Computed properties of Ca2Hf3ZrIr4 (C222)

Ca2Hf3ZrIr4 was modelled from CaHf2Ir2 (I4/mmm) by replacing 25% of the Hf by Zr in an ordered pattern.

We optimised the atoms and lattice with plane-wave r2SCAN in VASP, keeping the symmetry. We then ran the hybrid HSE06 (VASP) on the result. For comparison we relaxed it with PBEsol (VASP) and the machine-learned potential SevenNet-0.

Computing times, on virtual CPUs of a shared Intel Xeon server
Method | k-points | One run
r2SCAN (VASP) | 5×6×6 | 4.8 min on 2 CPUs
PBEsol (VASP) | 5×6×6 | 3.6 min on 1 CPU
MS2 (VASP) | 5×6×6 | 7.7 min on 2 CPUs
HSE06 (VASP) | 6×6×6 | 34 min on 16 CPUs
SevenNet-0 | n/a | under 1 s on 1 CPU
One run is the wall time to compute the 10-atom cell from scratch, at fixed geometry with those k-points, plus any analysis of its bands, orbitals and charges, which differs between methods. HSE06 (VASP) takes its exact exchange from every second k-point along each axis.

HSE06 tends to make a metal's bands too wide and its moments too large, so a GGA is often nearer to measurement. The density of states is a broadened average over interpolated bands, and can be 20% or more from the value at the Fermi level itself.

The crystal is orthorhombic (C222). Its primitive cell in JSON:
{"lattice_angstrom": [[-4.4557, 4.4557, 0.0], [-4.454, -4.454, 0.0], [2.227, 2.227, 5.5481]], "species": ["Ca", "Ca", "Zr", "Hf", "Hf", "Hf", "Ir", "Ir", "Ir", "Ir"], "fractional": [[0.0021, 0.0, 0.0], [0.4979, 0.5, 0.0], [0.75, 0.5, 0.5], [0.25, 0.0, 0.5], [0.75, 0.0, 0.5], [0.25, 0.5, 0.5], [0.0016, 0.3821, 0.7666], [0.4984, 0.8845, 0.7666], [0.4984, 0.1155, 0.2334], [0.0016, 0.6179, 0.2334]]}

Method | Formation energy (eV/atom) | Volume per atom (Å³) | Bulk modulus (GPa) | Density of states within 0.4 eV of E_F (states/eV per atom)
r2SCAN | −0.851 | 22.02 | n/a | 0.60
HSE06 | n/a | n/a | n/a | 0.49
PBEsol | −0.708 | 21.58 | n/a | 0.61
SevenNet-0 | −0.676 | 22.29 | 117 | n/a

It has no band gap in r2SCAN. It has none in HSE06 either.

At 0 K, SevenNet-0 finds no imaginary vibration in a supercell of 80 atoms.